Relaxed structures: UGe3

Films of UGe3 with (111) faces were cut to different thicknesses. Each has the bulk's composition, and bare surfaces. The in-plane lattice was held at the bulk's, and all atoms relaxed.

UGe3 (Pm-3m), relaxed in r2SCAN:
{"group": "Pm-3m", "cell": {"a": 4.182}, "sites": [["Ge", "3c", 0, 0.5, 0.5], ["U", "1a", 0, 0, 0]]}

UGe3 (Pm-3m), relaxed in PBEsol+SOC:
{"group": "Pm-3m", "cell": {"a": 4.15}, "sites": [["Ge", "3c", 0, 0.5, 0.5], ["U", "1a", 0, 0, 0]]}

UGe3 (Pm-3m), relaxed in r2SCAN+SOC:
{"group": "Pm-3m", "cell": {"a": 4.187}, "sites": [["Ge", "3c", 0, 0.5, 0.5], ["U", "1a", 0, 0, 0]]}

The (111) surface of UGe3 (Pm-3m), 4.8 Å film, relaxed in r2SCAN:
8
Lattice="5.914 0 0 -2.957 5.1217 0 0 0 15.3923" pbc="T T F"
Ge 0 1.692 6.441
Ge -1.492 4.276 6.441
Ge 1.492 4.276 6.441
U 2.957 1.707 6.499
U 0 3.414 8.894
Ge 1.465 0.846 8.951
Ge 4.449 0.846 8.951
Ge 2.957 3.43 8.951

The (111) surface of UGe3 (Pm-3m), 4.8 Å film, relaxed in PBEsol:
8
Lattice="5.8582 0 0 -2.9291 5.0734 0 0 0 15.3923" pbc="T T F"
Ge 0 1.66 6.431
Ge -1.491 4.243 6.431
Ge 1.491 4.243 6.431
U 2.929 1.691 6.544
U 0 3.382 8.848
Ge 1.438 0.83 8.961
Ge 4.42 0.83 8.961
Ge 2.929 3.413 8.961

The (111) surface of UGe3 (Pm-3m), 4.8 Å film, relaxed in PBEsol+SOC:
8
Lattice="5.8694 0 0 -2.9347 5.0831 0 0 0 15.3923" pbc="T T F"
Ge 0 1.616 6.445
Ge -1.535 4.275 6.445
Ge 1.535 4.275 6.445
U 2.935 1.694 6.592
U 0 3.389 8.8
Ge 1.4 0.808 8.947
Ge 4.47 0.808 8.947
Ge 2.935 3.467 8.947

The (111) surface of UGe3 (Pm-3m), 4.8 Å film, relaxed in r2SCAN+SOC:
8
Lattice="5.9217 0 0 -2.9608 5.1283 0 0 0 15.3923" pbc="T T F"
Ge 0 1.578 6.45
Ge -1.594 4.339 6.45
Ge 1.594 4.339 6.45
U 2.961 1.709 6.608
U 0 3.419 8.785
Ge 1.367 0.789 8.943
Ge 4.555 0.789 8.943
Ge 2.961 3.55 8.943

The (111) surface of UGe3 (Pm-3m), 7.2 Å film, relaxed in r2SCAN:
12
Lattice="5.914 0 0 -2.957 5.1217 0 0 0 17.7845" pbc="T T F"
Ge 0 1.633 6.395
Ge -1.543 4.305 6.395
Ge 1.543 4.305 6.395
U 2.957 1.707 6.61
Ge 1.479 0.854 8.892
Ge 4.436 0.854 8.892
U 0 3.414 8.892
Ge 2.957 3.414 8.892
U 0 0 11.174
Ge 2.957 0.074 11.389
Ge 1.543 2.524 11.389
Ge 4.371 2.524 11.389

The (111) surface of UGe3 (Pm-3m), 7.2 Å film, relaxed in PBEsol:
12
Lattice="5.8582 0 0 -2.9291 5.0734 0 0 0 17.7845" pbc="T T F"
Ge 0 1.637 6.426
Ge -1.511 4.255 6.426
Ge 1.511 4.255 6.426
U 2.929 1.691 6.635
Ge 1.465 0.846 8.892
Ge 4.394 0.846 8.892
U 0 3.382 8.892
Ge 2.929 3.382 8.892
U 0 0 11.149
Ge 2.929 0.054 11.359
Ge 1.511 2.51 11.359
Ge 4.347 2.51 11.359

The (111) surface of UGe3 (Pm-3m), 7.2 Å film, relaxed in PBEsol+SOC:
12
Lattice="5.8694 0 0 -2.9347 5.0831 0 0 0 17.7845" pbc="T T F"
Ge 0 1.641 6.418
Ge -1.514 4.263 6.418
Ge 1.514 4.263 6.418
U 2.935 1.694 6.631
Ge 1.467 0.847 8.892
Ge 4.402 0.847 8.892
U 0 3.389 8.892
Ge 2.935 3.389 8.892
U 0 0 11.153
Ge 2.935 0.053 11.366
Ge 1.514 2.515 11.366
Ge 4.356 2.515 11.366

The (111) surface of UGe3 (Pm-3m), 7.2 Å film, relaxed in r2SCAN+SOC:
12
Lattice="5.9217 0 0 -2.9608 5.1283 0 0 0 17.7845" pbc="T T F"
Ge 0 1.636 6.394
Ge -1.544 4.311 6.394
Ge 1.544 4.311 6.394
U 2.961 1.709 6.613
Ge 1.48 0.855 8.892
Ge 4.441 0.855 8.892
U 0 3.419 8.892
Ge 2.961 3.419 8.892
U 0 0 11.171
Ge 2.961 0.074 11.391
Ge 1.544 2.527 11.391
Ge 4.377 2.527 11.391

The (111) surface of UGe3 (Pm-3m), 9.6 Å film, relaxed in r2SCAN:
16
Lattice="5.914 0 0 -2.957 5.1217 0 0 0 20.1768" pbc="T T F"
Ge 0 1.746 6.325
Ge -1.445 4.249 6.325
Ge 1.445 4.249 6.325
U 2.957 1.707 6.536
Ge 1.451 0.838 8.799
Ge 4.463 0.838 8.799
Ge 2.957 3.446 8.799
U 0 3.414 8.995
U 0 0 11.181
Ge -1.451 2.577 11.378
Ge 1.451 2.577 11.378
Ge 0 5.09 11.378
U 2.957 1.707 13.641
Ge 0 1.669 13.852
Ge -1.512 4.287 13.852
Ge 1.512 4.287 13.852

The (111) surface of UGe3 (Pm-3m), 9.6 Å film, relaxed in PBEsol:
16
Lattice="5.8582 0 0 -2.9291 5.0734 0 0 0 20.1768" pbc="T T F"
Ge 0 1.695 6.377
Ge -1.462 4.226 6.377
Ge 1.462 4.226 6.377
U 2.929 1.691 6.585
Ge 1.44 0.831 8.83
Ge 4.418 0.831 8.83
Ge 2.929 3.411 8.83
U 0 3.382 8.995
U 0 0 11.182
Ge -1.44 2.551 11.347
Ge 1.44 2.551 11.347
Ge 0 5.045 11.347
U 2.929 1.691 13.592
Ge 0 1.688 13.8
Ge -1.468 4.23 13.8
Ge 1.468 4.23 13.8

The (111) surface of UGe3 (Pm-3m), 9.6 Å film, relaxed in PBEsol+SOC:
16
Lattice="5.8694 0 0 -2.9347 5.0831 0 0 0 20.1768" pbc="T T F"
Ge 0 1.685 6.38
Ge -1.475 4.24 6.38
Ge 1.475 4.24 6.38
U 2.935 1.694 6.589
Ge 1.437 0.83 8.827
Ge 4.432 0.83 8.827
Ge 2.935 3.423 8.827
U 0 3.389 8.986
U 0 0 11.191
Ge -1.437 2.559 11.35
Ge 1.437 2.559 11.35
Ge 0 5.048 11.35
U 2.935 1.694 13.587
Ge 0 1.703 13.796
Ge -1.46 4.231 13.796
Ge 1.46 4.231 13.796

The (111) surface of UGe3 (Pm-3m), 9.6 Å film, relaxed in r2SCAN+SOC:
16
Lattice="5.9217 0 0 -2.9608 5.1283 0 0 0 20.1768" pbc="T T F"
Ge 0 1.741 6.334
Ge -1.453 4.258 6.334
Ge 1.453 4.258 6.334
U 2.961 1.709 6.544
Ge 1.445 0.834 8.791
Ge 4.477 0.834 8.791
Ge 2.961 3.46 8.791
U 0 3.419 8.999
U 0 0 11.178
Ge -1.445 2.585 11.386
Ge 1.445 2.585 11.386
Ge 0 5.087 11.386
U 2.961 1.709 13.633
Ge 0 1.678 13.842
Ge -1.508 4.289 13.842
Ge 1.508 4.289 13.842
